Relaxed structures: WN

A uniaxial stress strained WN along [11-20]. Positive strain is tensile. The atoms and the rest of the lattice relaxed, so that the only stress is the imposed one.

WN (P-6m2), -1.5% uniaxial strain along [11-20], relaxed in PBE:
{"group": "Amm2", "cell": {"a": 2.919, "b": 2.825, "c": 4.977}, "sites": [["N", "2a", 0, 0, 0.3329], ["W", "2b", 0.5, 0, 0.0004]]}

WN (P-6m2), -0.75% uniaxial strain along [11-20], relaxed in PBE:
{"group": "Amm2", "cell": {"a": 2.91, "b": 2.846, "c": 4.972}, "sites": [["N", "2a", 0, 0, 0.3331], ["W", "2b", 0.5, 0, 0.0002]]}

WN (P-6m2), +0.75% uniaxial strain along [11-20], relaxed in PBE:
{"group": "Amm2", "cell": {"a": 2.895, "b": 2.889, "c": 4.962}, "sites": [["N", "2a", 0, 0, 0.6665], ["W", "2b", 0.5, 0, 0.0002]]}

WN (P-6m2), +1.5% uniaxial strain along [11-20], relaxed in PBE:
{"group": "Amm2", "cell": {"a": 2.888, "b": 2.911, "c": 4.957}, "sites": [["N", "2a", 0, 0, 0.6663], ["W", "2b", 0.5, 0, 0.0004]]}

WN (P-6m2), +1.5% uniaxial strain along [11-20], other dimensions held, relaxed in PBE:
{"group": "Amm2", "cell": {"a": 2.902, "b": 2.911, "c": 4.967}, "sites": [["N", "2a", 0, 0, 0.6663], ["W", "2b", 0.5, 0, 0.0003]]}
